Relaxed structures: La6ZnBi2

The amount of Al in La6ZnBi2 was varied, by putting it in place of one Zn atom in cells of 54 and 36 atoms. In each cell the atoms and the lattice relaxed.

La6ZnBi2 (P-62m), relaxed in HSE06:
{"group": "P-62m", "cell": {"a": 8.761, "c": 4.499}, "sites": [["Bi", "2d", "1/3", "2/3", 0.5], ["La", "3f", 0, 0.4378, 0], ["La", "3g", 0, 0.7619, 0.5], ["Zn", "1a", 0, 0, 0]]}

Al substituting for Zn in La6ZnBi2 (P-62m), 16.7% Al, relaxed in r2SCAN:
{"group": "R3m", "cell": {"a": 15.15, "c": 27.031}, "sites": [["Al", "3a", 0, 0, 0.9882], ["Bi", "18c", 0.0054, 0.3337, 0.5837], ["Bi", "18c", 0.0058, 0.322, 0.083], ["La", "9b", 0.0425, 0.5213, 0.4997], ["La", "9b", 0.0447, 0.5223, 0.3346], ["La", "9b", 0.0466, 0.5233, 0.9993], ["La", "9b", 0.0561, 0.528, 0.8406], ["La", "9b", 0.0576, 0.5288, 0.1668], ["La", "9b", 0.0711, 0.5356, 0.6602], ["La", "9b", 0.1377, 0.0689, 0.0861], ["La", "9b", 0.1525, 0.0763, 0.598], ["La", "9b", 0.153, 0.0765, 0.8936], ["La", "9b", 0.158, 0.079, 0.4179], ["La", "9b", 0.1635, 0.0817, 0.2561], ["La", "9b", 0.1973, 0.0986, 0.7473], ["Zn", "3a", 0, 0, 0.1764], ["Zn", "3a", 0, 0, 0.336], ["Zn", "3a", 0, 0, 0.5069], ["Zn", "3a", 0, 0, 0.6879], ["Zn", "3a", 0, 0, 0.8035]]}

Al substituting for Zn in La6ZnBi2 (P-62m), 16.7% Al, relaxed in PBEsol:
{"group": "R3m", "cell": {"a": 14.97, "c": 26.208}, "sites": [["Al", "3a", 0, 0, 0.9903], ["Bi", "18c", 0.0012, 0.3392, 0.2505], ["Bi", "18c", 0.0059, 0.3258, 0.083], ["La", "9b", 0.0421, 0.521, 0.5001], ["La", "9b", 0.0467, 0.5234, 0.3353], ["La", "9b", 0.0479, 0.524, 0.9997], ["La", "9b", 0.0523, 0.5262, 0.8389], ["La", "9b", 0.0565, 0.5283, 0.1656], ["La", "9b", 0.0662, 0.5331, 0.6616], ["La", "9b", 0.1457, 0.0729, 0.0869], ["La", "9b", 0.156, 0.078, 0.5959], ["La", "9b", 0.1575, 0.0787, 0.8968], ["La", "9b", 0.1579, 0.079, 0.4169], ["La", "9b", 0.1695, 0.0847, 0.2539], ["La", "9b", 0.1917, 0.0959, 0.7484], ["Zn", "3a", 0, 0, 0.1759], ["Zn", "3a", 0, 0, 0.3328], ["Zn", "3a", 0, 0, 0.506], ["Zn", "3a", 0, 0, 0.6845], ["Zn", "3a", 0, 0, 0.8095]]}

Al substituting for Zn in La6ZnBi2 (P-62m), 16.7% Al, relaxed in HSE06:
{"group": "R3m", "cell": {"a": 15.191, "c": 26.948}, "sites": [["Al", "3a", 0, 0, 0.9889], ["Bi", "18c", 0.0054, 0.3339, 0.5836], ["Bi", "18c", 0.0058, 0.323, 0.0833], ["La", "9b", 0.0418, 0.5209, 0.4994], ["La", "9b", 0.0421, 0.521, 0.3352], ["La", "9b", 0.0472, 0.5236, 0.9984], ["La", "9b", 0.0551, 0.5275, 0.8408], ["La", "9b", 0.0599, 0.53, 0.1675], ["La", "9b", 0.0696, 0.5348, 0.6602], ["La", "9b", 0.1397, 0.0698, 0.0858], ["La", "9b", 0.1537, 0.0769, 0.895], ["La", "9b", 0.1543, 0.0771, 0.5981], ["La", "9b", 0.1605, 0.0802, 0.4169], ["La", "9b", 0.1651, 0.0825, 0.2557], ["La", "9b", 0.1975, 0.0988, 0.7469], ["Zn", "3a", 0, 0, 0.1759], ["Zn", "3a", 0, 0, 0.3357], ["Zn", "3a", 0, 0, 0.5065], ["Zn", "3a", 0, 0, 0.6877], ["Zn", "3a", 0, 0, 0.8042]]}

Al substituting for Zn in La6ZnBi2 (P-62m), 25% Al, relaxed in r2SCAN:
{"group": "P-62m", "cell": {"a": 8.779, "c": 18.006}, "sites": [["Al", "1a", 0, 0, 0], ["Bi", "4h", "1/3", "2/3", 0.1177], ["Bi", "4h", "1/3", "2/3", 0.373], ["La", "3f", 0, 0.3932, 0], ["La", "3g", 0, 0.4387, 0.5], ["La", "6i", 0, 0.4373, 0.244], ["La", "6i", 0, 0.755, 0.3786], ["La", "6i", 0, 0.7606, 0.1399], ["Zn", "1b", 0, 0, 0.5], ["Zn", "2e", 0, 0, 0.2614]]}

Al substituting for Zn in La6ZnBi2 (P-62m), 25% Al, relaxed in PBEsol:
{"group": "P-62m", "cell": {"a": 8.657, "c": 17.51}, "sites": [["Al", "1a", 0, 0, 0], ["Bi", "4h", "1/3", "2/3", 0.1208], ["Bi", "4h", "1/3", "2/3", 0.3745], ["La", "3f", 0, 0.4074, 0], ["La", "3g", 0, 0.4321, 0.5], ["La", "6i", 0, 0.4349, 0.2478], ["La", "6i", 0, 0.7535, 0.3775], ["La", "6i", 0, 0.7569, 0.1353], ["Zn", "1b", 0, 0, 0.5], ["Zn", "2e", 0, 0, 0.2577]]}

Al substituting for Zn in La6ZnBi2 (P-62m), 25% Al, relaxed in HSE06:
{"group": "P-62m", "cell": {"a": 8.885, "c": 17.586}, "sites": [["Al", "1a", 0, 0, 0], ["Bi", "4h", "1/3", "2/3", 0.1162], ["Bi", "4h", "1/3", "2/3", 0.3726], ["La", "3f", 0, 0.3861, 0], ["La", "3g", 0, 0.4308, 0.5], ["La", "6i", 0, 0.4328, 0.2407], ["La", "6i", 0, 0.7403, 0.3799], ["La", "6i", 0, 0.7563, 0.1435], ["Zn", "1b", 0, 0, 0.5], ["Zn", "2e", 0, 0, 0.2684]]}
